Relaxed structures: ZnSe

Biaxial strain was applied to ZnSe in the (111) plane. Positive strain is tensile. The atoms and the rest of the lattice relaxed, so that the only stress is the imposed one.

ZnSe (F-43m), relaxed in RPBE (SIESTA):
{"group": "F-43m", "cell": {"a": 5.884}, "sites": [["Se", "4c", 0.25, 0.25, 0.25], ["Zn", "4a", 0, 0, 0]]}

ZnSe (F-43m), -2% biaxial strain in the (111) plane, relaxed in PBEsol (Quantum ESPRESSO):
{"group": "R3m", "cell": {"a": 3.901, "c": 9.885}, "sites": [["Se", "3a", 0, 0, 0.2479], ["Zn", "3a", 0, 0, 0.0021]]}

ZnSe (F-43m), -2% biaxial strain in the (111) plane, relaxed in PBE (VASP):
{"group": "R3m", "cell": {"a": 3.977, "c": 10.062}, "sites": [["Se", "3a", 0, 0, 0.2482], ["Zn", "3a", 0, 0, 0.0018]]}

ZnSe (F-43m), -2% biaxial strain in the (111) plane, relaxed in RPBE (SIESTA):
{"group": "R3m", "cell": {"a": 4.078, "c": 10.311}, "sites": [["Se", "3a", 0, 0, 0.7517], ["Zn", "3a", 0, 0, 0.9983]]}

ZnSe (F-43m), -1% biaxial strain in the (111) plane, relaxed in RPBE (SIESTA):
{"group": "R3m", "cell": {"a": 4.119, "c": 10.249}, "sites": [["Se", "3a", 0, 0, 0.2492], ["Zn", "3a", 0, 0, 0.0008]]}

ZnSe (F-43m), +1% biaxial strain in the (111) plane, relaxed in RPBE (SIESTA):
{"group": "R3m", "cell": {"a": 4.202, "c": 10.137}, "sites": [["Se", "3a", 0, 0, 0.2508], ["Zn", "3a", 0, 0, 0.9992]]}

ZnSe (F-43m), +2% biaxial strain in the (111) plane, relaxed in rSCAN (GPAW):
{"group": "R3m", "cell": {"a": 4.076, "c": 9.67}, "sites": [["Se", "3a", 0, 0, 0.2517], ["Zn", "3a", 0, 0, 0.9983]]}

ZnSe (F-43m), +2% biaxial strain in the (111) plane, relaxed in RPBE (SIESTA):
{"group": "R3m", "cell": {"a": 4.244, "c": 10.075}, "sites": [["Se", "3a", 0, 0, 0.2516], ["Zn", "3a", 0, 0, 0.9984]]}

ZnSe (F-43m), +2% biaxial strain in the (111) plane, other dimensions held, relaxed in RPBE (SIESTA):
{"group": "R3m", "cell": {"a": 4.244, "c": 10.192}, "sites": [["Se", "3a", 0, 0, 0.251], ["Zn", "3a", 0, 0, 0.999]]}
